Relaxed structures: GaAl3P4

In GaAl3P4, one Al atom in 12 (site 1 of 2) was replaced by Zn, Sn or Hg. All runs used one cell of 32 atoms, in which the atoms and the lattice relaxed.

GaAl3P4 (Pmm2), relaxed in r2SCAN (VASP):
{"group": "Pmm2", "cell": {"a": 3.866, "b": 7.732, "c": 5.466}, "sites": [["Al", "1a", 0, 0, 0.9998], ["Al", "2h", 0.5, 0.2503, 0.5], ["Ga", "1b", 0, 0.5, 0], ["P", "1c", 0.5, 0, 0.7497], ["P", "1d", 0.5, 0.5, 0.7499], ["P", "2g", 0, 0.25, 0.2503]]}

Zn substituting for Al (site 1 of 2) in GaAl3P4 (Pmm2), 1 in 12, relaxed in r2SCAN (VASP):
{"group": "Fmm2", "cell": {"a": 15.452, "b": 15.474, "c": 10.913}, "sites": [["Al", "4a", 0, 0, 0.4995], ["Al", "8c", 0, 0.2495, 0.9982], ["Al", "16e", 0.1241, 0.1252, 0.7507], ["Al", "16e", 0.1254, 0.1242, 0.2491], ["Ga", "8b", 0.25, 0.25, 0], ["Ga", "8d", 0.2493, 0, 0.0015], ["P", "8c", 0, 0.1246, 0.3745], ["P", "8c", 0, 0.125, 0.8753], ["P", "8d", 0.1246, 0, 0.6257], ["P", "8d", 0.125, 0, 0.1251], ["P", "16e", 0.125, 0.2498, 0.1249], ["P", "16e", 0.2497, 0.1249, 0.8754], ["Zn", "4a", 0, 0, 0.9996]]}

Zn substituting for Al (site 1 of 2) in GaAl3P4 (Pmm2), 1 in 12, relaxed in PBEsol (VASP):
{"group": "Fmm2", "cell": {"a": 15.434, "b": 15.454, "c": 10.903}, "sites": [["Al", "4a", 0, 0, 0.4997], ["Al", "8c", 0, 0.2493, 0.9982], ["Al", "16e", 0.1241, 0.1253, 0.7508], ["Al", "16e", 0.1255, 0.124, 0.249], ["Ga", "8b", 0.25, 0.25, 0.5], ["Ga", "8d", 0.2492, 0, 0.0015], ["P", "8c", 0, 0.1243, 0.8759], ["P", "8c", 0, 0.1247, 0.3743], ["P", "8d", 0.1246, 0, 0.1241], ["P", "8d", 0.125, 0, 0.6255], ["P", "16e", 0.1252, 0.2498, 0.1247], ["P", "16e", 0.2497, 0.1248, 0.8759], ["Zn", "4a", 0, 0, 0.9998]]}

Sn substituting for Al (site 1 of 2) in GaAl3P4 (Pmm2), 1 in 12, relaxed in r2SCAN (VASP):
{"group": "Fmm2", "cell": {"a": 15.486, "b": 15.517, "c": 11.01}, "sites": [["Al", "4a", 0, 0, 0.4999], ["Al", "8c", 0, 0.2473, 0.5014], ["Al", "16e", 0.1256, 0.1271, 0.2527], ["Al", "16e", 0.1272, 0.1258, 0.7471], ["Ga", "8b", 0.25, 0.25, 0.4999], ["Ga", "8d", 0.2475, 0, 0.4985], ["P", "8c", 0, 0.1243, 0.3751], ["P", "8c", 0, 0.1335, 0.8664], ["P", "8d", 0.1243, 0, 0.6255], ["P", "8d", 0.1324, 0, 0.1336], ["P", "16e", 0.1253, 0.2495, 0.1246], ["P", "16e", 0.2496, 0.1252, 0.8755], ["Sn", "4a", 0, 0, 0.999]]}

Sn substituting for Al (site 1 of 2) in GaAl3P4 (Pmm2), 1 in 12, relaxed in PBEsol (VASP):
{"group": "Fmm2", "cell": {"a": 15.468, "b": 15.496, "c": 11.0}, "sites": [["Al", "4a", 0, 0, 0.4999], ["Al", "8c", 0, 0.2473, 0.5017], ["Al", "16e", 0.1256, 0.1272, 0.2526], ["Al", "16e", 0.1274, 0.1256, 0.7472], ["Ga", "8b", 0.25, 0.25, 0.4998], ["Ga", "8d", 0.2475, 0, 0.4982], ["P", "8c", 0, 0.1243, 0.3749], ["P", "8c", 0, 0.1332, 0.8666], ["P", "8d", 0.1246, 0, 0.6251], ["P", "8d", 0.1327, 0, 0.1332], ["P", "16e", 0.1256, 0.2496, 0.1244], ["P", "16e", 0.2496, 0.1252, 0.8761], ["Sn", "4a", 0, 0, 0.9994]]}

Hg substituting for Al (site 1 of 2) in GaAl3P4 (Pmm2), 1 in 12, relaxed in r2SCAN (VASP):
{"group": "Fmm2", "cell": {"a": 15.531, "b": 15.544, "c": 10.959}, "sites": [["Al", "4a", 0, 0, 0.4994], ["Al", "8c", 0, 0.2483, 0.4988], ["Al", "16e", 0.1254, 0.1259, 0.7488], ["Al", "16e", 0.1261, 0.1255, 0.251], ["Ga", "8b", 0.25, 0.25, 0.0001], ["Ga", "8d", 0.2483, 0, 0.5009], ["Hg", "4a", 0, 0, 0.0001], ["P", "8c", 0, 0.1236, 0.374], ["P", "8c", 0, 0.1326, 0.8679], ["P", "8d", 0.1235, 0, 0.6259], ["P", "8d", 0.1328, 0, 0.1325], ["P", "16e", 0.1254, 0.2494, 0.1239], ["P", "16e", 0.2492, 0.1253, 0.8763]]}

Hg substituting for Al (site 1 of 2) in GaAl3P4 (Pmm2), 1 in 12, relaxed in PBEsol (VASP):
{"group": "Fmm2", "cell": {"a": 15.514, "b": 15.524, "c": 10.945}, "sites": [["Al", "4a", 0, 0, 0.4995], ["Al", "8c", 0, 0.2483, 0.4988], ["Al", "16e", 0.1254, 0.1259, 0.749], ["Al", "16e", 0.1262, 0.1255, 0.2509], ["Ga", "8b", 0.25, 0.25, 0], ["Ga", "8d", 0.2484, 0, 0.5008], ["Hg", "4a", 0, 0, 0.0006], ["P", "8c", 0, 0.1236, 0.3738], ["P", "8c", 0, 0.1318, 0.8687], ["P", "8d", 0.1238, 0, 0.6257], ["P", "8d", 0.1323, 0, 0.1315], ["P", "16e", 0.1256, 0.2494, 0.1237], ["P", "16e", 0.2493, 0.1252, 0.8768]]}
